Relaxed structures: TiO

Films of TiO with (11-20) faces were cut to different thicknesses. Each has the bulk's composition, and bare surfaces. The in-plane lattice was held at the bulk's, and all atoms relaxed.

TiO (P-6m2), relaxed in PBEsol (Quantum ESPRESSO):
{"group": "P-6m2", "cell": {"a": 2.79, "c": 2.796}, "sites": [["O", "1b", 0, 0, 0.5], ["Ti", "1e", "2/3", "1/3", 0]]}

The (11-20) surface of TiO (P-6m2), 4.2 Å film, relaxed in PBEsol (Quantum ESPRESSO):
6
Lattice="2.7959 0 0 0 4.8326 0 0 0 15.7911" pbc="T T F"
O 1.398 2.48 6.561
Ti 0 3.904 6.625
O 1.398 0.03 7.896
Ti 0 1.698 7.896
O 1.398 2.48 9.23
Ti 0 3.904 9.166

The (11-20) surface of TiO (P-6m2), 5.6 Å film, relaxed in PBEsol (Quantum ESPRESSO):
8
Lattice="2.7959 0 0 0 4.8326 0 0 0 17.1867" pbc="T T F"
O 1.398 2.51 6.608
Ti 0 3.904 6.615
O 1.398 0.015 7.834
Ti 0 1.625 7.857
Ti 0 4.041 9.329
O 1.398 2.431 9.353
O 1.398 0.094 10.578
Ti 0 1.488 10.572

The (11-20) surface of TiO (P-6m2), 7.0 Å film, relaxed in PBEsol (Quantum ESPRESSO):
10
Lattice="2.7959 0 0 0 4.8326 0 0 0 18.5823" pbc="T T F"
O 1.398 2.502 6.606
Ti 0 3.907 6.603
O 1.398 0.018 7.862
Ti 0 1.636 7.87
O 1.398 2.398 9.291
Ti 0 4.03 9.291
O 1.398 0.018 10.72
Ti 0 1.636 10.712
O 1.398 2.502 11.976
Ti 0 3.907 11.979

The (11-20) surface of TiO (P-6m2), 8.4 Å film, relaxed in PBEsol (Quantum ESPRESSO):
12
Lattice="2.7959 0 0 0 4.8326 0 0 0 19.9778" pbc="T T F"
O 1.398 2.508 6.597
Ti 0 3.911 6.598
O 1.398 0.015 7.872
Ti 0 1.637 7.859
O 1.398 2.405 9.305
Ti 0 4.022 9.293
Ti 0 1.606 10.685
O 1.398 4.822 10.673
O 1.398 2.431 12.106
Ti 0 4.053 12.119
O 1.398 0.091 13.381
Ti 0 1.495 13.38
